Relaxed structures: C

A uniaxial stress strained pure C along [001]. Positive strain is tensile. The atoms and the rest of the lattice relaxed, so that the only stress is the imposed one.

C (Fd-3m), -1% uniaxial strain along [001], relaxed in PBE (Quantum ESPRESSO):
{"group": "I4_1/amd", "origin": 2, "cell": {"a": 2.528, "c": 3.535}, "sites": [["C", "4a", 0, 0.25, 0.875]]}

C (Fd-3m), -2% uniaxial strain along [001], relaxed in PBE (Quantum ESPRESSO):
{"group": "I4_1/amd", "origin": 2, "cell": {"a": 2.531, "c": 3.499}, "sites": [["C", "4a", 0, 0.25, 0.875]]}

C (Fd-3m), -3% uniaxial strain along [001], relaxed in PBE (Quantum ESPRESSO):
{"group": "I4_1/amd", "origin": 2, "cell": {"a": 2.534, "c": 3.463}, "sites": [["C", "4a", 0, 0.25, 0.875]]}

C (Fd-3m), -3% uniaxial strain along [001], other dimensions held, relaxed in PBE (Quantum ESPRESSO):
{"group": "I4_1/amd", "origin": 2, "cell": {"a": 2.525, "c": 3.463}, "sites": [["C", "4a", 0, 0.25, 0.875]]}
